Relaxed structures: Ti2HfCN2

In Ti2HfCN2, one Ti atom in 10 (site 2 of 2) was replaced by Mn, Fe or Mo. All runs used one cell of 30 atoms, in which the atoms and the lattice relaxed.

Mn substituting for Ti (site 2 of 2) in Ti2HfCN2 (Imm2), 1 in 10, spin-polarized, relaxed in PBEsol:
30
Lattice="4.6271 2.1549 -4.6336 4.6271 2.1549 4.6336 6.1701 -4.3111 0" pbc="T T T"
N 7.712 -0.001 -4.624
Ti 6.177 0.011 -3.067
Ti 9.247 -0.012 -3.067
C 9.252 -2.153 -3.036
C 6.173 2.151 -3.036
Ti 7.699 -2.182 -1.595
N 4.629 -0.003 -1.601
N 7.712 -0.001 -1.604
N 10.795 0.002 -1.601
Ti 4.627 2.155 -1.588
Ti 7.726 2.18 -1.595
N 6.169 -2.151 0.003
N 9.224 -2.154 -0.032
Hf 3.102 0.026 0.018
Hf 6.174 0.019 0
Hf 9.251 -0.02 0
Hf 12.322 -0.027 0.018
N 9.255 2.15 0.003
N 6.2 2.153 -0.032
Ti 7.706 -2.161 1.574
C 4.636 0.037 1.613
C 7.712 -0.001 1.606
C 10.788 -0.039 1.613
Mn 4.627 2.155 1.633
Ti 7.718 2.16 1.574
N 9.231 -2.154 3.042
N 6.194 2.153 3.042
Ti 6.177 0.013 3.059
Ti 9.247 -0.015 3.059
Hf 4.627 2.155 4.622

Mn substituting for Ti (site 2 of 2) in Ti2HfCN2 (Imm2), 1 in 10, spin-polarized, relaxed in r2SCAN (doubtful):
30
Lattice="4.6671 2.1795 -4.6762 4.6671 2.1795 4.6762 6.2199 -4.3529 0" pbc="T T T"
N 7.777 0.003 -4.66
C 9.328 -2.177 -3.071
Ti 6.229 0.037 -3.092
Ti 9.325 -0.031 -3.092
C 6.226 2.183 -3.071
Ti 7.76 -2.188 -1.615
N 4.668 -0.001 -1.604
N 7.777 0.003 -1.611
N 10.886 0.007 -1.604
Ti 4.667 2.18 -1.614
Ti 7.794 2.194 -1.615
N 9.274 -2.171 -0.055
N 6.28 2.177 -0.055
N 6.217 -2.173 0.003
Hf 3.135 0.022 0.03
Hf 6.228 0.013 0.011
Hf 9.326 -0.007 0.011
Hf 12.419 -0.015 0.03
N 9.337 2.179 0.003
Ti 7.772 -2.184 1.602
C 4.682 -0.02 1.628
C 7.777 0.003 1.618
C 10.872 0.026 1.628
Mn 4.667 2.18 1.58
Ti 7.782 2.191 1.602
N 9.278 -2.169 3.107
Ti 6.221 0.003 3.068
Ti 9.333 0.003 3.068
N 6.276 2.175 3.107
Hf 4.667 2.18 4.662

Fe substituting for Ti (site 2 of 2) in Ti2HfCN2 (Imm2), 1 in 10, spin-polarized, relaxed in PBEsol:
30
Lattice="4.6283 2.1582 -4.6335 4.6283 2.1582 4.6335 6.173 -4.3206 0" pbc="T T T"
N 7.715 -0.002 -4.622
Ti 6.181 0.014 -3.066
Ti 9.249 -0.019 -3.066
C 9.254 -2.162 -3.036
C 6.176 2.158 -3.036
Ti 7.685 -2.201 -1.6
N 4.631 0 -1.601
N 7.715 -0.002 -1.607
N 10.798 -0.004 -1.601
Ti 4.628 2.158 -1.581
Ti 7.744 2.197 -1.6
N 9.199 -2.159 -0.055
N 6.231 2.155 -0.055
N 6.171 -2.159 -0.003
Hf 3.116 0.03 0.023
Hf 6.175 0.021 0.004
Hf 9.255 -0.025 0.004
Hf 12.314 -0.034 0.023
N 9.258 2.155 -0.003
Ti 7.722 -2.165 1.571
C 4.643 -0.01 1.612
C 7.715 -0.002 1.607
C 10.786 0.006 1.612
Ti 7.707 2.161 1.571
Fe 4.628 2.158 1.663
N 9.204 -2.156 3.066
Ti 6.171 0.015 3.051
Ti 9.259 -0.019 3.051
N 6.225 2.152 3.066
Hf 4.628 2.158 4.608

Fe substituting for Ti (site 2 of 2) in Ti2HfCN2 (Imm2), 1 in 10, spin-polarized, relaxed in r2SCAN:
30
Lattice="4.6616 2.1742 -4.6693 4.6616 2.1742 4.6693 6.2158 -4.3493 0" pbc="T T T"
N 7.769 0 -4.655
C 9.32 -2.177 -3.064
Ti 6.223 0.02 -3.084
Ti 9.316 -0.021 -3.084
C 6.219 2.176 -3.064
Ti 7.746 -2.21 -1.617
N 4.665 0 -1.604
N 7.769 0 -1.609
N 10.874 -0.001 -1.604
Ti 4.662 2.174 -1.605
Ti 7.792 2.209 -1.617
N 9.265 -2.172 -0.052
N 6.274 2.172 -0.052
N 6.212 -2.173 -0.001
Hf 3.135 0.025 0.03
Hf 6.218 0.018 0.013
Hf 9.321 -0.018 0.013
Hf 12.404 -0.026 0.03
N 9.327 2.173 -0.001
Ti 7.775 -2.18 1.59
C 4.675 -0.025 1.621
C 7.769 0 1.615
C 10.864 0.024 1.621
Fe 4.662 2.174 1.612
Ti 7.764 2.179 1.59
N 9.273 -2.169 3.101
Ti 6.21 0.016 3.06
Ti 9.329 -0.017 3.06
N 6.266 2.168 3.101
Hf 4.662 2.174 4.655

Mo substituting for Ti (site 2 of 2) in Ti2HfCN2 (Imm2), 1 in 10, relaxed in PBEsol:
30
Lattice="4.625 2.1612 -4.6322 4.625 2.1612 4.6322 6.1737 -4.3376 0" pbc="T T T"
Ti 6.179 -0.014 -3.058
Ti 9.245 -0.001 -3.058
C 9.255 -2.17 -3.028
C 6.168 2.155 -3.028
Ti 7.699 -2.199 -1.596
N 4.625 -0.002 -1.6
N 7.712 -0.008 -1.592
N 10.799 -0.013 -1.6
Ti 4.625 2.161 -1.58
Ti 7.725 2.184 -1.596
N 6.18 -2.174 -0.002
N 9.225 -2.173 -0.019
Hf 3.095 0.006 0.01
Hf 6.171 -0.004 0.002
Hf 9.252 -0.012 0.002
Hf 12.329 -0.021 0.01
N 6.199 2.158 -0.019
N 9.244 2.159 -0.002
Ti 7.73 -2.173 1.567
C 4.629 -0.039 1.604
C 7.712 -0.008 1.605
C 10.795 0.024 1.604
Mo 4.625 2.161 1.603
Ti 7.693 2.158 1.567
Ti 6.169 -0.001 3.047
Ti 9.255 -0.014 3.047
N 9.213 -2.169 3.066
N 6.211 2.154 3.066
N 7.712 -0.008 4.626
Hf 4.625 2.161 4.616

Mo substituting for Ti (site 2 of 2) in Ti2HfCN2 (Imm2), 1 in 10, relaxed in r2SCAN:
30
Lattice="4.6597 2.1723 -4.6696 4.6597 2.1723 4.6696 6.2202 -4.3604 0" pbc="T T T"
C 9.325 -2.181 -3.058
Ti 6.23 -0.012 -3.076
Ti 9.31 -0.004 -3.076
C 6.215 2.166 -3.058
Ti 7.75 -2.22 -1.623
N 4.66 -0.002 -1.605
N 7.77 -0.008 -1.597
N 10.879 -0.014 -1.605
Ti 4.66 2.172 -1.608
Ti 7.79 2.205 -1.623
N 6.227 -2.186 -0.006
N 9.29 -2.184 -0.025
Hf 3.123 0.009 0.017
Hf 6.22 -0.002 0.006
Hf 9.32 -0.013 0.006
Hf 12.417 -0.025 0.017
N 6.249 2.168 -0.025
N 9.313 2.17 -0.006
Ti 7.794 -2.185 1.585
C 4.666 -0.047 1.612
C 7.77 -0.008 1.612
C 10.873 0.031 1.612
Mo 4.66 2.172 1.632
Ti 7.746 2.17 1.585
N 9.271 -2.179 3.107
Ti 6.216 0.003 3.058
Ti 9.324 -0.019 3.058
N 6.268 2.164 3.107
N 7.77 -0.008 4.664
Hf 4.66 2.172 4.651
